Relaxed structures: Au2SbSe

In Au2SbSe, every Sb atom was replaced by P or As. Each began in the structure of Au2SbSe, and the atoms and the lattice relaxed within its symmetry.

Au2SbSe (R-3m), unstable to distortion according to a learned potential, relaxed in PBEsol:
{"group": "R-3m", "cell": {"a": 3.898, "c": 19.3}, "sites": [["Au", "6c", 0, 0, 0.2477], ["Sb", "3a", 0, 0, 0], ["Se", "3b", 0, 0, 0.5]]}

Au2SbSe (R-3m), unstable to distortion according to a learned potential, relaxed in HSE06:
{"group": "R-3m", "cell": {"a": 3.902, "c": 19.67}, "sites": [["Au", "6c", 0, 0, 0.2476], ["Sb", "3a", 0, 0, 0], ["Se", "3b", 0, 0, 0.5]]}

Au2SbSe (R-3m), unstable to distortion according to a learned potential, relaxed in HSE12s:
{"group": "R-3m", "cell": {"a": 3.903, "c": 19.66}, "sites": [["Au", "6c", 0, 0, 0.2474], ["Sb", "3a", 0, 0, 0], ["Se", "3b", 0, 0, 0.5]]}

Au2PSe (R-3m), unstable to distortion according to a learned potential, relaxed in r2SCAN:
{"group": "R-3m", "cell": {"a": 3.732, "c": 18.591}, "sites": [["Au", "6c", 0, 0, 0.2575], ["P", "3a", 0, 0, 0], ["Se", "3b", 0, 0, 0.5]]}

Au2PSe (R-3m), unstable to distortion according to a learned potential, relaxed in HSE06:
{"group": "R-3m", "cell": {"a": 3.725, "c": 18.518}, "sites": [["Au", "6c", 0, 0, 0.2572], ["P", "3a", 0, 0, 0], ["Se", "3b", 0, 0, 0.5]]}

Au2PSe (R-3m), unstable to distortion according to a learned potential, relaxed in HSE12s:
{"group": "R-3m", "cell": {"a": 3.726, "c": 18.517}, "sites": [["Au", "6c", 0, 0, 0.257], ["P", "3a", 0, 0, 0], ["Se", "3b", 0, 0, 0.5]]}

Au2AsSe (R-3m), unstable to distortion according to a learned potential, relaxed in PBEsol:
{"group": "R-3m", "cell": {"a": 3.785, "c": 18.688}, "sites": [["As", "3a", 0, 0, 0], ["Au", "6c", 0, 0, 0.2529], ["Se", "3b", 0, 0, 0.5]]}

Au2AsSe (R-3m), unstable to distortion according to a learned potential, relaxed in HSE06:
{"group": "R-3m", "cell": {"a": 3.794, "c": 18.993}, "sites": [["As", "3a", 0, 0, 0], ["Au", "6c", 0, 0, 0.2526], ["Se", "3b", 0, 0, 0.5]]}

Au2AsSe (R-3m), unstable to distortion according to a learned potential, relaxed in HSE12s:
{"group": "R-3m", "cell": {"a": 3.794, "c": 18.992}, "sites": [["As", "3a", 0, 0, 0], ["Au", "6c", 0, 0, 0.2525], ["Se", "3b", 0, 0, 0.5]]}

Au2AsSe (R-3m), held on the lattice of Au2SbSe, relaxed in r2SCAN:
{"group": "R-3m", "cell": {"a": 3.918, "c": 19.619}, "sites": [["As", "3a", 0, 0, 0], ["Au", "6c", 0, 0, 0.2536], ["Se", "3b", 0, 0, 0.5]]}

Au2AsSe (R-3m), held on the lattice of Au2SbSe, relaxed in PBEsol:
{"group": "R-3m", "cell": {"a": 3.898, "c": 19.3}, "sites": [["As", "3a", 0, 0, 0], ["Au", "6c", 0, 0, 0.2531], ["Se", "3b", 0, 0, 0.5]]}

Au2AsSe (R-3m), held on the lattice of Au2SbSe, relaxed in HSE06:
{"group": "R-3m", "cell": {"a": 3.902, "c": 19.671}, "sites": [["As", "3a", 0, 0, 0], ["Au", "6c", 0, 0, 0.2527], ["Se", "3b", 0, 0, 0.5]]}

Au2AsSe (R-3m), held on the lattice of Au2SbSe, relaxed in HSE12s:
{"group": "R-3m", "cell": {"a": 3.903, "c": 19.661}, "sites": [["As", "3a", 0, 0, 0], ["Au", "6c", 0, 0, 0.2526], ["Se", "3b", 0, 0, 0.5]]}
